Computed properties of HfFeAg4 (F-43m)

This crystal was built from HfFeZn4 (F-43m) by replacing Zn by Ag.

How was it computed?
Our DFT code relaxed the cell in PBEsol, with our DFT code's soft PAW datasets, plane waves to 420 eV, Gaussian smearing of 0.1 eV. A copy was also relaxed with the hybrid HSE06 (our DFT code) and the machine-learned potential SevenNet-0.

Computing times, on virtual CPUs of a shared AMD EPYC server
Method | k-points | One run
PBEsol (our DFT code) | 9×9×9 | 54 s on 1 CPU
MGGAC (VASP) | 9×9×9 | not given
r2SCAN (our DFT code) | 9×9×9 | 65 s on 1 CPU
HISS (our DFT code) | 9×9×9 | 1.7 min on 16 CPUs
HSE06 (our DFT code) | 9×9×9 | 1.9 min on 16 CPUs
SevenNet-0 | n/a | under 1 s on 1 CPU
PBEsol+DMFT (w2dynamics) | 8×8×8 | not given
One run is the wall time to compute the 6-atom cell from scratch, at fixed geometry with those k-points, plus any analysis of its bands, orbitals and charges, which differs between methods. DMFT's k-points and times are for primitive cells, which can have fewer atoms, and one run covers its bands and all the iterations of its loop.

A machine-learned potential finds that this structure, once disturbed, distorts and gains at least 178 meV per atom. PBEsol: This metal's shear constants change too much with the k-mesh or smearing to give. HSE06 tends to make a metal's bands too wide and its moments too large, so a GGA is often nearer to measurement. Bulk HfFeAg4 (HfFeAg4) was computed with parallel spins. At its relaxed geometry under PBEsol, the lower of two antiparallel starts ends about 15 meV per magnetic atom higher, and no other order was tried.

Where are the atoms?
The crystal is cubic (F-43m). Its primitive cell in POSCAR format:
HfFeAg4
1.0
0 3.7323 3.7323
3.7323 0 3.7323
3.7323 3.7323 0
Fe Ag Hf
1 4 1
Direct
0.75 0.75 0.75
0.3753 0.8742 0.3753
0.3753 0.3753 0.8742
0.3753 0.3753 0.3753
0.8742 0.3753 0.3753
0 0 0

What does the calculation predict?
Property | Method and value
Formation energy (eV/atom) | PBEsol gives 0.379, HSE06 gives 0.365, SevenNet-0 gives 0.271
Spin moment per atom (μB) | PBEsol gives 0.34, HSE06 gives 0.31
Volume per atom (Å³) | PBEsol gives 17.33, HSE06 gives 18.38, SevenNet-0 gives 18.25
Bulk modulus (GPa) | PBEsol gives 125, SevenNet-0 gives 135

It has no band gap in PBEsol. It has none in HISS or HSE06 either. Dynamical mean-field theory (PBEsol+DMFT in w2dynamics; U = 6.6 eV and J = 0.82 eV on Fe d) describes the paramagnet at 600 K. Such results depend on U and J. The paramagnet is a bad metal, in which d electrons of Fe scatter too strongly to form quasiparticles, so it has no mass enhancement. It has unscreened d moments of up to 2.8 μB.

What is known of its stability?
At 0 K, PBEsol finds it unstable, with imaginary vibration at the zone centre (down to 52i cm⁻¹). In PBEsol it is unstable against its elements.